BaCaLa2Ir (P4/mmm)

The starting structure is a calculated one from the Alexandria database (agm001611510).

Structure relaxed by r2SCAN in our DFT code. Relaxed separately: PBEsol (our DFT code).

Computing times, on virtual CPUs of a shared AMD EPYC server
Method | k-points | One run
r2SCAN (our DFT code) | 7×7×6 | 48 s on 1 CPU
r2SCAN (VASP) | 7×7×6 | not given
PBEsol (our DFT code) | 7×7×6 | 30 s on 1 CPU
LAK (VASP) | 7×7×6 | not given
mBEEF (VASP) | 7×7×6 | not given
HSE06 (our DFT code) | 6×6×5 | 45 s on 4 CPUs
One run is the wall time to compute the 5-atom cell from scratch, at fixed geometry with those k-points, plus any analysis of its bands, orbitals and charges, which differs between methods.

The plasma energy is the unscreened one, from the bands' slopes on the Fermi surface, which was sampled on a fine grid of its own, and not on the k-mesh. It is not the plasmon's energy, which is shifted by transitions between bands. Among metals that have been measured, Drude fits to optical data mostly come within 10% of such values for simple and noble metals. They are up to about 40% lower for transition metals and their compounds, and lower still for strongly correlated ones. The mean over directions is a root mean square. Spin-orbit coupling can matter with Ir: in tests on metals with 5d elements, it lowered the plasma energy by 5% typically and 17% at most. The product ρλ of resistivity and mean free path follows from the Fermi surface alone, which was sampled on a fine grid of its own, and not on the k-mesh. It assumes one mean free path λ for all electrons, and gives neither ρ nor λ by itself. The smaller it is, the less resistivity a thin film's or wire's surfaces add. As a guide to real films it is rough: among metals that have been measured, fits to resistivity against thickness match it for some, and are larger for most, at times tenfold. The mean over directions is a harmonic one. Spin-orbit coupling can matter with Ir: in tests on W and Pt, it raised ρλ by 10 to 25%.

The crystal is tetragonal (P4/mmm). Its primitive cell in fractional coordinates:
a, b, c = 5.671, 5.671, 5.999 Å; α, β, γ = 90°, 90°, 90°
Ca 0.5 0.5 0
Ba 0 0 0
La 0 0.5 0.5
La 0.5 0 0.5
Ir 0.5 0.5 0.5

Method | Formation energy (eV/atom) | Volume per atom (Å³) | Drude plasma energy (mean over directions), in eV | Resistivity times mean free path, ρλ (mean over directions), in 10⁻¹⁶ Ω m²
r2SCAN | −0.365 | 38.59 | 2.62 | 27.3
PBEsol | −0.265 | 36.88 | 2.79 | 23.4

It has no band gap in r2SCAN. It has none in HSE06 either. LDA in the program GPAW has no result, as it didn't converge within the allowed steps.

At 0 K, PBEsol finds an imaginary vibration in a supercell of 40 atoms, which may only come from too few k-points, though local-orbital optB88-vdW in the program SIESTA finds no imaginary vibration at the zone centre.